Crystal record: Ta3Fe3Ni3AlGa2 (Imm2)

This crystal was derived from TaFeIrAl (F-43m) by replacing Ir by Ni, then replacing 66.7% of the Al by Ga in an ordered pattern.

Method
We optimised the atoms and lattice with plane-wave r2SCAN in our DFT code, keeping the symmetry. We then ran the hybrid HSE06 (our DFT code) on the result.

Computing times, on virtual CPUs of a shared AMD EPYC server
Method | k-points | One run
r2SCAN (our DFT code) | 7×7×7 | 2.8 min on 2 CPUs
r2SCAN (VASP) | 7×7×7 | not given
r2SCAN (our DFT code, second run) | 7×7×7 | 2 min on 2 CPUs
HSE06 (our DFT code) | 7×7×7 | 2.3 min on 16 CPUs
HISS (our DFT code) | 7×7×7 | 2 min on 16 CPUs
PBEsol+DMFT (w2dynamics) | 8×8×8 | not given
One run is the wall time to compute the 12-atom cell from scratch, at fixed geometry with those k-points, plus any analysis of its bands, orbitals and charges, which differs between methods. DMFT's k-points and times are for primitive cells, which can have fewer atoms, and one run covers its bands and all the iterations of its loop.

r2SCAN tends to overstate a metal's moments. HSE06 tends to make a metal's bands too wide and its moments too large, so a GGA is often nearer to measurement. Bulk Ta3Fe3Ni3AlGa2 was computed with parallel spins. At its relaxed geometry under PBEsol, one antiparallel start ends within 15 meV per magnetic atom, so the true order is left open. That test may not hold for r2SCAN, which finds much larger moments.

Properties
Property | Method and value
Formation energy (eV/atom) | r2SCAN gives −0.291
Spin moment per atom (μB) | r2SCAN gives 0.50, HSE06 gives 0.50
Volume per atom (Å³) | r2SCAN gives 13.13

It has no band gap in r2SCAN, and the states at the Fermi level are mainly Ta d, Ni d and Fe d. It has none in HSE06 or HISS either. PBEsol in our DFT code disagrees on the spin moment per atom, giving 0.33 μB. OptB86b-vdW in the program VASP disagrees on the spin moment per atom, giving 0.34 μB. Dynamical mean-field theory (PBEsol+DMFT in w2dynamics; U = 6.6 eV and J = 0.82 eV on Fe d; U = 8.5 eV and J = 0.93 eV on Ni d) describes the paramagnet at 600 K. Such results depend on U and J. The paramagnet is a metal whose quasiparticles are damped, so its mass enhancement is rough. It has a mass enhancement of 1.9 and unscreened d moments of up to 0.8 μB.

Stability
At 0 K, PBEsol in our DFT code finds no imaginary vibration at the zone centre, though the machine-learned potential SevenNet-0 finds it unstable against strain.

Structure
The crystal is orthorhombic (Imm2). Its primitive cell in POSCAR format:
Ta3Fe3Ni3AlGa2
1.0
2.9716 -2.9716 0
0 0 5.9463
-5.9442 -2.9726 -2.9731
Ga Al Fe Ta Ni
2 1 3 3 3
Direct
0.667 0.1668 0.3339
0.9997 0.4995 0.9994
0.3333 0.8337 0.6667
0.499 0.2477 0.9979
0.8333 0.586 0.6667
0.1677 0.9164 0.3354
0.0006 0.0005 0.0012
0.3333 0.3336 0.6667
0.6661 0.666 0.3321
0.8333 0.0803 0.6667
0.1677 0.4192 0.3354
0.499 0.7504 0.9979